Hf6Nb2VIn3 (Cmmm)

Hf6Nb2VIn3 was modelled from Hf2CrIn (P4/mmm) by replacing 66.7% of the Cr by Nb in an ordered pattern, then replacing Cr by V.

We optimised the atoms and lattice with plane-wave PBEsol, keeping the symmetry. For comparison we relaxed it with the hybrid HSE06, the machine-learned potential PET-OMat-S and r2SCAN.

Computing times, on virtual CPUs of a shared AMD EPYC server
Method | k-points | One run
PBEsol | 6×5×6 | 83 s on 2 CPUs
r2SCAN | 6×5×6 | 3.2 min on 2 CPUs
HSE06 | 6×5×6 | 2.3 min on 16 CPUs
PET-OMat-S | n/a | under 1 s on 1 CPU
PBEsol+DMFT (w2dynamics) | 8×6×8 | not given
One run is the wall time to compute the 12-atom cell from scratch, at fixed geometry with those k-points, plus any analysis of its bands, orbitals and charges, which differs between methods. DMFT's k-points and times are for primitive cells, which can have fewer atoms, and one run covers its bands and all the iterations of its loop.

HSE06 tends to make a metal's bands too wide and its moments too large, so a GGA is often nearer to measurement. The density of states is a broadened average over interpolated bands, and can be 20% or more from the value at the Fermi level itself. Bulk Hf6Nb2VIn3 was computed with parallel spins. At its relaxed geometry under PBEsol, one antiparallel start ends within 15 meV per magnetic atom, so the true order is left open.

data_Hf6Nb2VIn3
_symmetry_space_group_name_H-M 'Cmmm'
_symmetry_Int_Tables_number 65
_cell_length_a 4.884
_cell_length_b 14.646
_cell_length_c 6.694
_cell_angle_alpha 90
_cell_angle_beta 90
_cell_angle_gamma 90
loop_
_atom_site_label
_atom_site_fract_x
_atom_site_fract_y
_atom_site_fract_z
Nb1 0 0.1656 0
V1 0 0.5 0
In1 0 0.1677 0.5
In2 0 0.5 0.5
Hf1 0 0.3352 0.2288
Hf2 0 0 0.2288

Property | Method and value
Formation energy (eV/atom) | PBEsol gives −0.128, PET-OMat-S gives −0.111
Spin moment per atom (μB) | PBEsol gives 0.09, HSE06 gives 0.19, r2SCAN gives 0.17
Volume per atom (Å³) | PBEsol gives 19.95, PET-OMat-S gives 20.79
Bulk modulus (GPa) | PBEsol gives 116, PET-OMat-S gives 106
Density of states within 0.4 eV of E_F (states/eV per atom) | PBEsol gives 0.97, HSE06 gives 0.50, r2SCAN gives 0.73
Shear modulus (GPa) | PBEsol gives 48, PET-OMat-S gives 41

It has no band gap in PBEsol, and the states at the Fermi level are mainly Hf d and Nb d. It has none in HSE06 either. Dynamical mean-field theory (PBEsol+DMFT in w2dynamics; U = 3 eV and J = 0.48 eV on Nb d; U = 4.9 eV and J = 0.64 eV on V d) describes the paramagnet at 600 K. Such results depend on U and J. The paramagnet is a metal whose quasiparticles are damped, so its mass enhancement is rough. It has a mass enhancement of 1.5 and unscreened d moments of up to 1.3 μB.

At 0 K, PBEsol finds no imaginary vibration at the zone centre.